LaYAuCuO4 (P-6m2)

This crystal was modelled from La2AuCuO4 (P-6m2; itself made from ScAuO2 by substitution) by making a 2 + 2 superlattice of La and Y (0001) planes.

How was it computed?
The DFT code relaxed the cell in PBEsol, with the DFT code's soft PAW datasets, plane waves to 420 eV, Gaussian smearing of 0.02 eV. A copy was also relaxed with the machine-learned potential SevenNet-l3i5 and r2SCAN.

Computing times, on virtual CPUs of a shared Intel Xeon (Granite Rapids) server
Method | k-points | One run
PBEsol | 7×7×1 | 91 s on 1 CPU
r2SCAN | 7×7×1 | 3 min on 2 CPUs
SevenNet-l3i5 | n/a | under 1 s on 1 CPU
One run is the wall time to compute the 16-atom cell from scratch, at fixed geometry with those k-points, plus any analysis of its bands, orbitals and charges, which differs between methods.

Where are the atoms?
data_LaYAuCuO4
_symmetry_space_group_name_H-M 'P-6m2'
_symmetry_Int_Tables_number 187
_cell_length_a 3.688
_cell_length_b 3.688
_cell_length_c 23.09
_cell_angle_alpha 90
_cell_angle_beta 90
_cell_angle_gamma 120
loop_
_atom_site_label
_atom_site_fract_x
_atom_site_fract_y
_atom_site_fract_z
O1 0.6667 0.3333 0.0863
O2 0.6667 0.3333 0.4135
O3 0.3333 0.6667 0.3341
O4 0.3333 0.6667 0.1789
Cu1 0.3333 0.6667 0.2565
Y1 0 0 0.3746
La1 0 0 0.1318
Au1 0.6667 0.3333 0
Au2 0.6667 0.3333 0.5

What does the calculation predict?
Property | Method and value
Band gap (eV) | PBEsol gives 2.33, r2SCAN gives 2.71
Formation energy (eV/atom) | PBEsol gives −2.264, SevenNet-l3i5 gives −2.269, r2SCAN gives −2.450
Volume per atom (Å³) | PBEsol gives 17.00, SevenNet-l3i5 gives 17.73, r2SCAN gives 17.36
Bulk modulus (GPa) | PBEsol gives 116, SevenNet-l3i5 gives 107

In PBEsol the gap is indirect; the valence edge is mainly Cu d and O p.

What is known of its stability?
At 0 K, PBEsol finds no imaginary vibration at the zone centre.